Relaxed structures: Si2GeSn

One point defect at a time was put into Si2GeSn: Ge-on-Si antisite; Si-on-Sn antisite; Li interstitial. The perfect cell has 32 atoms. Its lattice was held, and the atoms relaxed.

A neutral Ge-on-Si antisite in Si2GeSn (P-4m2), 32-atom cell, relaxed in PBEsol (GPAW):
{"group": "Fmm2", "cell": {"a": 16.319, "b": 16.319, "c": 11.575}, "sites": [["Ge", "4a", 0, 0, 0.4914], ["Ge", "8c", 0, 0.1246, 0.875], ["Ge", "8c", 0, 0.1269, 0.3732], ["Ge", "16e", 0.2499, 0.1252, 0.3752], ["Si", "4a", 0, 0, 0.9911], ["Si", "8b", 0.25, 0.25, 0.4911], ["Si", "8c", 0, 0.2494, 0.9909], ["Si", "8d", 0.2495, 0, 0.9909], ["Si", "16e", 0.1252, 0.1253, 0.7595], ["Si", "16e", 0.1253, 0.1253, 0.2585], ["Sn", "8d", 0.1248, 0, 0.1251], ["Sn", "8d", 0.1268, 0, 0.6268], ["Sn", "16e", 0.1251, 0.2498, 0.6247]]}

A neutral Si-on-Sn antisite in Si2GeSn (P-4m2), 32-atom cell, relaxed in PBEsol (GPAW):
{"group": "I-42m", "cell": {"a": 11.54, "c": 11.575}, "sites": [["Ge", "16j", 0.0007, 0.2474, 0.7533], ["Si", "2a", 0, 0, 0], ["Si", "8i", 0.1168, 0.1168, 0.1245], ["Si", "8i", 0.1261, 0.1261, 0.6343], ["Si", "16j", 0.1245, 0.3731, 0.3646], ["Sn", "2b", 0, 0, 0.5], ["Sn", "4c", 0, 0.5, 0], ["Sn", "8i", 0.248, 0.248, 0.9999]]}

A neutral Li interstitial in Si2GeSn (P-4m2), 32-atom cell, relaxed in PBEsol (GPAW):
{"group": "I-42m", "cell": {"a": 11.54, "c": 11.575}, "sites": [["Ge", "4d", 0, 0.5, 0.25], ["Ge", "4e", 0, 0, 0.2503], ["Ge", "8i", 0.2478, 0.2478, 0.2483], ["Li", "2a", 0, 0, 0], ["Si", "8i", 0.1246, 0.1246, 0.3658], ["Si", "8i", 0.1279, 0.1279, 0.8638], ["Si", "16j", 0.1238, 0.3744, 0.6347], ["Sn", "8f", 0, 0.2535, 0], ["Sn", "8g", 0, 0.2494, 0.5]]}
